Relaxed structures: MnS2

In MnS2, every Mn atom was replaced by Cr, Ru, Rh or Os. Each began in the structure of MnS2, and the atoms and the lattice relaxed within its symmetry.

MnS2 (Pnnm), spin-polarized, relaxed in PBE (SIESTA):
{"group": "Pnnm", "cell": {"a": 4.719, "b": 5.598, "c": 3.281}, "sites": [["Mn", "2a", 0, 0, 0], ["S", "4g", 0.1993, 0.3672, 0]]}

CrS2 (Pnnm), relaxed in PBEsol (VASP):
{"group": "Pnnm", "cell": {"a": 4.871, "b": 5.623, "c": 2.992}, "sites": [["Cr", "2a", 0, 0, 0], ["S", "4g", 0.1912, 0.3607, 0]]}

CrS2 (Pnnm), relaxed in PBE (SIESTA):
{"group": "Pnnm", "cell": {"a": 4.949, "b": 5.709, "c": 3.063}, "sites": [["Cr", "2a", 0, 0, 0], ["S", "4g", 0.194, 0.3605, 0]]}

RuS2 (Pnnm), relaxed in PBEsol (VASP):
{"group": "Pnnm", "cell": {"a": 4.508, "b": 5.601, "c": 3.561}, "sites": [["Ru", "2a", 0, 0, 0], ["S", "4g", 0.1999, 0.381, 0]]}

RuS2 (Pnnm), relaxed in PBE (SIESTA):
{"group": "Pnnm", "cell": {"a": 4.605, "b": 5.693, "c": 3.603}, "sites": [["Ru", "2a", 0, 0, 0], ["S", "4g", 0.1995, 0.3809, 0]]}

RhS2 (Pnnm), relaxed in PBEsol (VASP):
{"group": "Pnnm", "cell": {"a": 4.636, "b": 5.609, "c": 3.649}, "sites": [["Rh", "2a", 0, 0, 0], ["S", "4g", 0.2083, 0.3804, 0]]}

RhS2 (Pnnm), relaxed in PBE (SIESTA):
{"group": "Pnnm", "cell": {"a": 4.755, "b": 5.725, "c": 3.687}, "sites": [["Rh", "2a", 0, 0, 0], ["S", "4g", 0.2044, 0.3817, 0]]}

OsS2 (Pnnm), relaxed in PBEsol (VASP):
{"group": "Pnnm", "cell": {"a": 4.511, "b": 5.627, "c": 3.616}, "sites": [["Os", "2a", 0, 0, 0], ["S", "4g", 0.2067, 0.3782, 0]]}

OsS2 (Pnnm), relaxed in PBE (SIESTA):
{"group": "Pnnm", "cell": {"a": 4.604, "b": 5.698, "c": 3.641}, "sites": [["Os", "2a", 0, 0, 0], ["S", "4g", 0.2079, 0.3769, 0]]}

OsS2 (Pnnm), held on the lattice of MnS2, relaxed in PBEsol (VASP):
{"group": "Pnnm", "cell": {"a": 4.625, "b": 5.48, "c": 3.186}, "sites": [["Os", "2a", 0, 0, 0], ["S", "4g", 0.1854, 0.3806, 0]]}

OsS2 (Pnnm), held on the lattice of MnS2, relaxed in PBE (SIESTA):
{"group": "Pnnm", "cell": {"a": 4.718, "b": 5.598, "c": 3.281}, "sites": [["Os", "2a", 0, 0, 0], ["S", "4g", 0.1911, 0.379, 0]]}
